Computed properties of HgGa2Te2Se2 (P1)

This crystal was derived from HgGa2S2Se2 (P1) by replacing S by Te.

The geometry is from r2SCAN (VASP, 520 eV cutoff). Single-point runs followed with the hybrid HSE06 (VASP). Values from PBEsol (VASP) follow a separate relaxation.

Computing times, on virtual CPUs of a shared Intel Xeon server
Method | k-points | One run
r2SCAN (VASP) | 5×5×5 | not given
r2SCAN (GPAW) | 5×5×5 | 2.6 min on 6 CPUs
PBEsol (VASP) | 5×5×5 | not given
rSCAN (GPAW) | 5×5×5 | 4.8 min on 8 CPUs
MVS (VASP) | 5×5×5 | not given
HSE03 (VASP) | 3×3×3 | not given
HSE06 (VASP) | 3×3×3 | not given
One run is the wall time to compute the 7-atom cell from scratch, at fixed geometry with those k-points, plus any analysis of its bands, orbitals and charges, which differs between methods. Semilocal runs correct the energies, forces and stresses of HSE03 (VASP) and HSE06 (VASP) for a coarse k-mesh, and a single run's time leaves them out.

Spin-orbit coupling is left out of the properties listed below, though the crystal holds Hg and Te. The HSE06 k-mesh is coarse, which can put its gap about 0.05 eV off.

data_HgGa2Te2Se2
_symmetry_space_group_name_H-M 'P1'
_symmetry_Int_Tables_number 1
_cell_length_a 5.982
_cell_length_b 6.056
_cell_length_c 7.022
_cell_angle_alpha 114.08
_cell_angle_beta 114.54
_cell_angle_gamma 90.22
loop_
_atom_site_label
_atom_site_fract_x
_atom_site_fract_y
_atom_site_fract_z
Te1 0.8862 0.8711 0.2876
Te2 0.1386 0.6081 0.715
Ga1 0.504 0.4907 0.0041
Ga2 0.7309 0.2603 0.501
Se1 0.5973 0.142 0.7365
Se2 0.3943 0.4045 0.2674
Hg1 0.0008 0.0076 0.9958

Band gap (eV): r2SCAN gives 1.13, HSE06 gives 1.54, PBEsol gives 0.73
Formation energy (eV/atom): r2SCAN gives −0.475, PBEsol gives −0.365
Volume per atom (Å³): r2SCAN gives 29.52, PBEsol gives 28.45
Bulk modulus (GPa): r2SCAN gives 34, PBEsol gives 33
Harmonic-mean electron mass (m_e): r2SCAN gives 0.124, HSE06 gives 0.132, PBEsol gives 0.088
Harmonic-mean hole mass (m_e): r2SCAN gives 0.26, HSE06 gives 0.28, PBEsol gives 0.17

In r2SCAN the gap is direct; the valence edge is mainly Te p and Se p. MVS in the program VASP disagrees on the band gap, giving 2.08 eV.

At 0 K, PBEsol finds no imaginary vibration at the zone centre.